Relaxed structures: PtCrSb2

Films of PtCrSb2 with (10-10) faces were cut to different thicknesses. Each has the bulk's composition, and bare surfaces. The in-plane lattice was held at the bulk's, and all atoms relaxed.

The (10-10) surface of PtCrSb2 (P-3m1), 3.6 Å film, spin-polarized, relaxed in PBEsol (GPAW):
4
Lattice="4.127 0 0 0 5.4443 0 0 0 15.3824" pbc="T T F"
Sb 0 3.985 6.646
Cr 2.064 0 7.691
Pt 2.064 2.722 7.691
Sb 0 1.46 8.737

The (10-10) surface of PtCrSb2 (P-3m1), 7.1 Å film, spin-polarized, relaxed in PBEsol (GPAW):
8
Lattice="4.127 0 0 0 5.4443 0 0 0 18.956" pbc="T T F"
Sb 0 3.902 6.593
Cr 2.064 5.38 7.675
Pt 2.064 2.682 7.835
Sb 0 1.302 8.795
Sb 2.064 4.142 10.161
Pt 0 2.762 11.121
Cr 0 0.065 11.281
Sb 2.064 1.542 12.363

The (10-10) surface of PtCrSb2 (P-3m1), 10.7 Å film, spin-polarized, relaxed in PBEsol (GPAW):
12
Lattice="4.127 0 0 0 5.4443 0 0 0 22.5296" pbc="T T F"
Sb 0 3.84 6.591
Cr 2.064 5.328 7.664
Pt 2.064 2.623 7.855
Sb 0 1.258 8.834
Sb 2.064 4.085 10.123
Cr 0 0 11.265
Pt 0 2.722 11.265
Sb 2.064 1.36 12.406
Sb 0 4.187 13.696
Pt 2.064 2.822 14.675
Cr 2.064 0.116 14.865
Sb 0 1.605 15.938

The (10-10) surface of PtCrSb2 (P-3m1), 14.3 Å film, spin-polarized, relaxed in PBEsol (GPAW):
16
Lattice="4.127 0 0 0 5.4443 0 0 0 26.1032" pbc="T T F"
Sb 0 3.883 6.588
Cr 2.064 5.365 7.685
Pt 2.064 2.651 7.845
Sb 0 1.299 8.849
Sb 2.064 4.095 10.12
Pt 0 2.709 11.28
Cr 0 5.442 11.285
Sb 2.064 1.35 12.449
Sb 0 4.094 13.654
Cr 2.064 0.003 14.818
Pt 2.064 2.736 14.824
Sb 0 1.349 15.983
Sb 2.064 4.146 17.254
Pt 0 2.793 18.258
Cr 0 0.08 18.418
Sb 2.064 1.562 19.516
